Relaxed structures: Hf2ZrS6

Sheets with different numbers of (0001) layers were taken from layered Hf2ZrS6, stacked as in the bulk. Each sheet stands free in vacuum, and its atoms and in-plane lattice relaxed.

Hf2ZrS6 (R-3), relaxed in PBE+D3(BJ) (GPAW):
{"group": "R-3", "cell": {"a": 6.26, "c": 17.227}, "sites": [["Hf", "6c", 0, 0, 0.3333], ["S", "18f", 0, 0.3352, 0.9153], ["Zr", "3a", 0, 0, 0]]}

A sheet of Hf2ZrS6 (R-3), 1 layer, relaxed in PBE+D3(BJ) (GPAW):
9
Lattice="6.2802 0 0 -3.1401 5.4388 0 0 0 15.9133" pbc="T T F"
S 4.175 0 6.498
S 1.053 1.823 6.498
S -2.087 3.615 6.498
Zr 0 0 7.957
Hf 3.14 1.813 7.957
Hf 0 3.626 7.957
S 2.105 0 9.415
S -1.053 1.823 9.415
S 2.087 3.615 9.415

A sheet of Hf2ZrS6 (R-3), 2 layers, relaxed in PBE+D3(BJ) (GPAW):
18
Lattice="6.2698 0 0 -3.1349 5.4298 0 0 0 21.6554" pbc="T T F"
S 4.169 0 6.48
S 1.05 1.819 6.48
S -2.085 3.611 6.48
Zr 0 0 7.945
Hf 3.135 1.81 7.938
Hf 0 3.62 7.938
S 2.103 0 9.398
S -1.051 1.821 9.398
S 2.083 3.609 9.398
S 4.186 0.011 12.258
S 1.051 1.799 12.258
S 4.167 3.62 12.258
Hf 0 0 13.717
Hf 3.135 1.81 13.717
Zr 0 3.62 13.711
S 2.085 0.009 15.176
S 5.219 1.801 15.176
S 2.101 3.62 15.176
